Relaxed structures: InGa2Al

In InGa2Al, every Al atom was replaced by Zn or Ge. Each began in the structure of InGa2Al, and the atoms and the lattice relaxed within its symmetry.

InGa2Al (R-3m), relaxed in PBEsol (our DFT code):
{"group": "R-3m", "cell": {"a": 3.084, "c": 28.406}, "sites": [["Al", "3b", 0, 0, 0.5], ["Ga", "6c", 0, 0, 0.2424], ["In", "3a", 0, 0, 0]]}

InGa2Al (R-3m), relaxed in mBEEF (VASP):
{"group": "R-3m", "cell": {"a": 3.078, "c": 28.676}, "sites": [["Al", "3b", 0, 0, 0.5], ["Ga", "6c", 0, 0, 0.241], ["In", "3a", 0, 0, 0]]}

InGa2Al (R-3m), relaxed in HSE06 (our DFT code):
{"group": "R-3m", "cell": {"a": 3.09, "c": 29.248}, "sites": [["Al", "3b", 0, 0, 0.5], ["Ga", "6c", 0, 0, 0.2424], ["In", "3a", 0, 0, 0]]}

InGa2Zn (R-3m), unstable to distortion according to a learned potential, relaxed in PBEsol (our DFT code):
{"group": "R-3m", "cell": {"a": 3.313, "c": 24.272}, "sites": [["Ga", "6c", 0, 0, 0.2415], ["In", "3a", 0, 0, 0], ["Zn", "3b", 0, 0, 0.5]]}

InGa2Zn (R-3m), unstable to distortion according to a learned potential, relaxed in HSE06 (our DFT code):
{"group": "R-3m", "cell": {"a": 3.36, "c": 24.68}, "sites": [["Ga", "6c", 0, 0, 0.2426], ["In", "3a", 0, 0, 0], ["Zn", "3b", 0, 0, 0.5]]}

InGa2Ge (R-3m), relaxed in PBEsol (our DFT code) (doubtful: the k-mesh, or the interpolation on it, may be too coarse):
{"group": "R-3m", "cell": {"a": 3.062, "c": 29.732}, "sites": [["Ga", "6c", 0, 0, 0.2442], ["Ge", "3b", 0, 0, 0.5], ["In", "3a", 0, 0, 0]]}

InGa2Ge (R-3m), relaxed in mBEEF (VASP) (doubtful: the k-mesh, or the interpolation on it, may be too coarse):
{"group": "R-3m", "cell": {"a": 3.062, "c": 29.764}, "sites": [["Ga", "6c", 0, 0, 0.2437], ["Ge", "3b", 0, 0, 0.5], ["In", "3a", 0, 0, 0]]}

InGa2Ge (R-3m), relaxed in HSE06 (our DFT code) (doubtful: the k-mesh, or the interpolation on it, may be too coarse):
{"group": "R-3m", "cell": {"a": 3.142, "c": 29.29}, "sites": [["Ga", "6c", 0, 0, 0.2429], ["Ge", "3b", 0, 0, 0.5], ["In", "3a", 0, 0, 0]]}

InGa2Zn (R-3m), held on the lattice of InGa2Al, relaxed in r2SCAN (our DFT code):
{"group": "R-3m", "cell": {"a": 3.087, "c": 28.582}, "sites": [["Ga", "6c", 0, 0, 0.2405], ["In", "3a", 0, 0, 0], ["Zn", "3b", 0, 0, 0.5]]}

InGa2Zn (R-3m), held on the lattice of InGa2Al, relaxed in PBEsol (our DFT code):
{"group": "R-3m", "cell": {"a": 3.084, "c": 28.412}, "sites": [["Ga", "6c", 0, 0, 0.2409], ["In", "3a", 0, 0, 0], ["Zn", "3b", 0, 0, 0.5]]}

InGa2Zn (R-3m), held on the lattice of InGa2Al, relaxed in HSE06 (our DFT code):
{"group": "R-3m", "cell": {"a": 3.09, "c": 29.251}, "sites": [["Ga", "6c", 0, 0, 0.2418], ["In", "3a", 0, 0, 0], ["Zn", "3b", 0, 0, 0.5]]}
